Relaxed structures: La6Rh2CoAu

One point defect at a time was put into La6Rh2CoAu: Rh vacancy (next to 1 Au and 6 La); La vacancy (site 1 of 2). The perfect cell has 30 atoms. Its lattice was held, and the atoms relaxed.

La6Rh2CoAu (R3), relaxed in PBEsol:
{"group": "R3", "cell": {"a": 7.036, "c": 19.604}, "sites": [["Au", "3a", 0, 0, 0.0967], ["Co", "3a", 0, 0, 0.5964], ["La", "9b", 0.0029, 0.6802, 0.3332], ["La", "9b", 0.0059, 0.3751, 0.1742], ["Rh", "3a", 0, 0, 0.2422], ["Rh", "3a", 0, 0, 0.7468]]}

A neutral Rh vacancy (next to 1 Au and 6 La) in La6Rh2CoAu (R3), 30-atom cell, relaxed in PBEsol:
29
Lattice="-7.0364 0 0 3.5182 6.0937 0 0 0 -19.604" pbc="T T T"
Co 0 4.062 -18.24
Rh -3.518 2.031 -17.828
La -0.893 2.064 -16.511
La 2.177 4.289 -16.511
La -1.284 5.835 -16.511
Au -3.518 2.031 -14.981
Rh 0 0 -14.642
La 1.117 2.093 -13.072
La -2.264 4.08 -13.072
La 1.147 6.015 -13.072
Co 0 0 -11.684
Rh 0 4.062 -11.286
La -4.867 0.209 -9.942
La -1.266 1.774 -9.942
La -4.422 4.11 -9.942
Au 0 4.062 -8.424
Rh -3.518 2.031 -8.063
La -2.336 0.022 -6.531
La -5.85 2.012 -6.531
La -2.369 4.06 -6.531
Co -3.518 2.031 -5.12
La -4.384 0.031 -3.359
La -1.353 2.281 -3.359
La -4.818 3.782 -3.359
Au 0 0 -1.987
Rh 0 4.062 -1.565
La -2.381 0.083 -0.017
La -5.774 2.02 -0.017
La -2.4 3.99 -0.017

A neutral Rh vacancy (next to 1 Au and 6 La) in La6Rh2CoAu (R3), 30-atom cell, relaxed in r2SCAN:
29
Lattice="-7.173 0 0 3.5865 6.212 0 0 0 -19.9608" pbc="T T T"
Co 0 4.141 -18.535
Rh -3.586 2.071 -18.143
La -0.976 2.109 -16.809
La 2.249 4.312 -16.809
La -1.272 6.003 -16.809
Au -3.586 2.071 -15.187
Rh 0 0 -14.963
La 1.095 2.091 -13.319
La -2.323 4.219 -13.319
La 1.228 6.115 -13.319
Co 0 0 -11.868
Rh 0 4.141 -11.521
La -4.936 0.155 -10.144
La -1.252 1.86 -10.144
La -4.571 4.198 -10.144
Au 0 4.141 -8.544
Rh -3.586 2.071 -8.272
La -2.418 0.078 -6.681
La -5.897 2.055 -6.681
La -2.445 4.079 -6.681
Co -3.586 2.071 -5.168
La -4.534 0.048 -3.411
La -1.361 2.261 -3.411
La -4.864 3.903 -3.411
Au 0 0 -1.898
Rh 0 4.141 -1.66
La -2.494 0.041 -0.013
La -5.891 2.139 -0.013
La -2.375 4.032 -0.013

A neutral La vacancy (site 1 of 2) in La6Rh2CoAu (R3), 30-atom cell, relaxed in PBEsol:
29
Lattice="-7.0364 0 0 3.5182 6.0937 0 0 0 -19.604" pbc="T T T"
Co -0.041 4.081 -18.248
Rh -3.481 2.07 -18
La 2.313 4.179 -16.561
La -1.178 5.934 -16.586
La -0.978 2.031 -16.516
Au -3.463 1.996 -14.822
Rh -3.421 6.076 -14.742
La -2.219 4.148 -12.971
La -5.815 1.875 -12.867
La 1.424 6.002 -12.926
Rh 0.175 4.008 -11.3
Co -3.35 5.997 -11.264
La -1.02 1.992 -9.68
La -4.389 4.017 -9.734
La -1.047 5.898 -9.584
Rh -3.179 2.165 -8.037
Au -1.597 4.252 -6.751
La -5.716 1.843 -6.632
La 1.228 5.923 -6.608
Co -3.441 2.474 -5.46
Rh -3.468 5.66 -5.183
La -1.417 2.401 -4.153
La -1.095 6.059 -3.756
La 2.22 3.904 -3.433
Au -0.114 0.313 -2.207
Rh -0.094 4.019 -1.827
La -2.462 0.036 -0.203
La -2.359 4.089 -0.242
La 1.133 2.12 -0.043
